Crystal record: TaPtCuAl (F-43m)

TaPtCuAl was derived from TiPtCuAl (F-43m; itself made from TiCu2Al by substitution) by replacing Ti by Ta.

We optimised the atoms and lattice with plane-wave r2SCAN in VASP, keeping the symmetry. For comparison we relaxed it with PBEsol (VASP), the machine-learned potential MACE-MPA-0 and LDA (GPAW).

Computing times, on virtual CPUs of a shared Intel Xeon server
Method | k-points | One run
r2SCAN (VASP) | 11×11×11 | not given
PBEsol (VASP) | 11×11×11 | not given
LDA (GPAW) | 11×11×11 | 83 s on 2 CPUs
MS2 (VASP) | 11×11×11 | not given
MACE-MPA-0 | n/a | under 1 s on 1 CPU
One run is the wall time to compute the 4-atom cell from scratch, at fixed geometry with those k-points, plus any analysis of its bands, orbitals and charges, which differs between methods.

A machine-learned potential finds that this structure, once disturbed, distorts and gains at least 6 meV per atom. The Fermi velocity is from interpolated bands, which at times puts it 10 to 20% too low. The density of states is a broadened average over interpolated bands, and can be 20% or more from the value at the Fermi level itself.

Cubic, F-43m (No. 216), with a = 6.211 Å
Al 4a (0, 0, 0)
Ta 4b (0, 0, 1/2)
Cu 4c (1/4, 1/4, 1/4)
Pt 4d (1/4, 1/4, 3/4)

Property | r2SCAN | PBEsol | MACE-MPA-0 | LDA
Formation energy (eV/atom) | −0.445 | −0.409 | −0.447 | −0.405
Volume per atom (Å³) | 14.98 | 14.80 | 14.98 | 14.45
Bulk modulus (GPa) | 204 | 204 | n/a | n/a
Density of states at E_F (states/eV per atom) | 0.45 | 0.49 | n/a | 0.49
Shear modulus (GPa) | 38 | 37 | n/a | n/a
Highest phonon at Γ (cm⁻¹) | n/a | 257 | 258 | n/a
Mean Fermi velocity (10⁵ m/s) | 4.8 | 4.7 | n/a | 4.8

It has no band gap in r2SCAN, and the states at the Fermi level are mainly Ta d and Pt d.

At 0 K, PBEsol finds no imaginary vibration at the zone centre, though MACE-MPA-0 finds almost no stiffness against one strain.